Relaxed structures: Nb2S

Films of Nb2S with (100) faces were cut to different thicknesses. Each has the bulk's composition, and bare surfaces. The in-plane lattice was held at the bulk's, and all atoms relaxed.

Nb2S (C2/m), relaxed in r2SCAN:
{"group": "C2/m", "cell": {"a": 13.764, "b": 3.369, "c": 9.156, "beta": 93.1}, "sites": [["Nb", "4i", 0.0809, 0, 0.3895], ["Nb", "4i", 0.0891, 0.5, 0.656], ["Nb", "4i", 0.2112, 0, 0.1191], ["Nb", "4i", 0.2406, 0.5, 0.377], ["S", "4i", 0.0776, 0.5, 0.188], ["S", "4i", 0.1506, 0, 0.8566]]}

Nb2S (C2/m), relaxed in PBEsol:
{"group": "C2/m", "cell": {"a": 13.597, "b": 3.329, "c": 9.088, "beta": 92.21}, "sites": [["Nb", "4i", 0.0797, 0, 0.393], ["Nb", "4i", 0.0914, 0.5, 0.6636], ["Nb", "4i", 0.2088, 0, 0.1217], ["Nb", "4i", 0.2396, 0.5, 0.3777], ["S", "4i", 0.0752, 0.5, 0.1909], ["S", "4i", 0.1514, 0, 0.8607]]}

The (100) surface of Nb2S (C2/m), 6.8 Å film, relaxed in r2SCAN:
12
Lattice="3.3685 0 0 0 9.155 0 0 0 17.7493" pbc="T T F"
S 1.684 1.735 6.535
Nb 0 3.652 6.507
Nb 1.684 5.911 6.874
S 0 7.757 7.481
Nb 0 0.971 8.331
Nb 1.684 3.314 8.684
Nb 0 5.566 9.065
Nb 1.684 7.908 9.418
S 1.684 1.122 10.268
Nb 0 2.968 10.875
Nb 1.684 5.228 11.242
S 0 7.145 11.214

The (100) surface of Nb2S (C2/m), 6.8 Å film, relaxed in PBEsol:
12
Lattice="3.3292 0 0 0 9.0875 0 0 0 17.7493" pbc="T T F"
Nb 0 3.63 6.522
S 1.665 1.732 6.552
Nb 1.665 5.885 6.901
S 0 7.709 7.51
Nb 0 0.973 8.318
Nb 1.665 3.295 8.681
Nb 0 5.519 9.069
Nb 1.665 7.841 9.432
S 1.665 1.104 10.239
Nb 0 2.929 10.848
Nb 1.665 5.184 11.227
S 0 7.082 11.198

The (100) surface of Nb2S (C2/m), 13.6 Å film, relaxed in r2SCAN:
24
Lattice="3.3685 0 0 0 9.155 0 0 0 24.54" pbc="T T F"
S 1.684 1.762 6.5
Nb 0 3.659 6.493
Nb 1.684 5.906 6.837
S 0 7.78 7.414
Nb 0 0.987 8.301
Nb 1.684 3.33 8.682
Nb 0 5.577 8.987
Nb 1.684 7.931 9.344
S 1.684 1.127 10.198
Nb 0 2.905 11.053
Nb 1.684 5.358 11.168
S 0 7.21 11.189
S 0 1.394 13.351
Nb 1.684 3.246 13.372
Nb 0 5.699 13.487
S 1.684 7.477 14.342
Nb 1.684 0.672 15.196
Nb 0 3.027 15.553
Nb 1.684 5.273 15.858
Nb 0 7.616 16.239
S 0 0.824 17.126
Nb 1.684 2.697 17.704
Nb 0 4.945 18.047
S 1.684 6.842 18.04

The (100) surface of Nb2S (C2/m), 13.6 Å film, relaxed in PBEsol:
24
Lattice="3.3292 0 0 0 9.0875 0 0 0 24.54" pbc="T T F"
Nb 0 3.615 6.541
S 1.665 1.731 6.552
Nb 1.665 5.853 6.902
S 0 7.706 7.49
Nb 0 0.967 8.322
Nb 1.665 3.281 8.708
Nb 0 5.502 9.03
Nb 1.665 7.836 9.407
S 1.665 1.083 10.218
Nb 0 2.831 11.045
Nb 1.665 5.288 11.187
S 0 7.129 11.226
S 0 1.411 13.314
Nb 1.665 3.252 13.353
Nb 0 5.709 13.495
S 1.665 7.457 14.322
Nb 1.665 0.704 15.133
Nb 0 3.039 15.51
Nb 1.665 5.259 15.832
Nb 0 7.574 16.218
S 0 0.834 17.05
Nb 1.665 2.687 17.638
Nb 0 4.926 17.999
S 1.665 6.809 17.988

The (100) surface of Nb2S (C2/m), 20.4 Å film, relaxed in r2SCAN:
36
Lattice="3.3685 0 0 0 9.155 0 0 0 31.3308" pbc="T T F"
Nb 0 3.704 6.449
S 1.684 1.812 6.46
Nb 1.684 5.955 6.797
S 0 7.828 7.374
Nb 0 1.034 8.26
Nb 1.684 3.377 8.639
Nb 0 5.622 8.949
Nb 1.684 7.977 9.304
S 1.684 1.175 10.156
Nb 0 2.952 11.017
Nb 1.684 5.396 11.128
S 0 7.251 11.145
S 0 1.429 13.298
Nb 1.684 3.269 13.347
Nb 0 5.705 13.455
S 1.684 7.503 14.293
Nb 1.684 0.704 15.137
Nb 0 3.041 15.545
Nb 1.684 5.287 15.786
Nb 0 7.624 16.194
S 0 0.825 17.038
Nb 1.684 2.623 17.876
Nb 0 5.059 17.984
S 1.684 6.899 18.033
S 1.684 1.077 20.186
Nb 0 2.932 20.203
Nb 1.684 5.376 20.314
S 0 7.153 21.175
Nb 0 0.351 22.026
Nb 1.684 2.706 22.382
Nb 0 4.951 22.691
Nb 1.684 7.294 23.071
S 1.684 0.5 23.957
Nb 0 2.373 24.534
Nb 1.684 4.624 24.882
S 0 6.516 24.871

The (100) surface of Nb2S (C2/m), 20.4 Å film, relaxed in PBEsol:
36
Lattice="3.3292 0 0 0 9.0875 0 0 0 31.3308" pbc="T T F"
Nb 0 3.625 6.531
S 1.665 1.746 6.551
Nb 1.665 5.864 6.904
S 0 7.717 7.489
Nb 0 0.977 8.319
Nb 1.665 3.29 8.704
Nb 0 5.509 9.032
Nb 1.665 7.842 9.41
S 1.665 1.089 10.213
Nb 0 2.837 11.044
Nb 1.665 5.291 11.187
S 0 7.136 11.225
S 0 1.416 13.3
Nb 1.665 3.246 13.36
Nb 0 5.688 13.499
S 1.665 7.458 14.316
Nb 1.665 0.711 15.117
Nb 0 3.023 15.537
Nb 1.665 5.243 15.793
Nb 0 7.556 16.214
S 0 0.809 17.015
Nb 1.665 2.578 17.831
Nb 0 5.021 17.971
S 1.665 6.851 18.03
S 1.665 1.131 20.105
Nb 0 2.975 20.144
Nb 1.665 5.43 20.287
S 0 7.177 21.118
Nb 0 0.425 21.921
Nb 1.665 2.757 22.299
Nb 0 4.977 22.627
Nb 1.665 7.29 23.012
S 1.665 0.549 23.842
Nb 0 2.403 24.426
Nb 1.665 4.642 24.799
S 0 6.52 24.78
